Relaxed structures: InAlSb2

Hydrostatic pressure was applied to InAlSb2. The atoms and the lattice relaxed at each pressure.

InAlSb2 (R3m), at 1 GPa, relaxed in PBE (VASP):
{"group": "R3m", "cell": {"a": 4.511, "c": 22.116}, "sites": [["Al", "3a", 0, 0, 0.9996], ["In", "3a", 0, 0, 0.5007], ["Sb", "3a", 0, 0, 0.1204], ["Sb", "3a", 0, 0, 0.6293]]}

InAlSb2 (R3m), at 2 GPa, relaxed in PBE (VASP):
{"group": "R3m", "cell": {"a": 4.481, "c": 21.97}, "sites": [["Al", "3a", 0, 0, 0.0006], ["In", "3a", 0, 0, 0.4992], ["Sb", "3a", 0, 0, 0.3706], ["Sb", "3a", 0, 0, 0.8796]]}

InAlSb2 (R3m), at 4 GPa, relaxed in PBE (VASP):
{"group": "R3m", "cell": {"a": 4.427, "c": 21.713}, "sites": [["Al", "3a", 0, 0, 0.9992], ["In", "3a", 0, 0, 0.501], ["Sb", "3a", 0, 0, 0.1202], ["Sb", "3a", 0, 0, 0.6295]]}
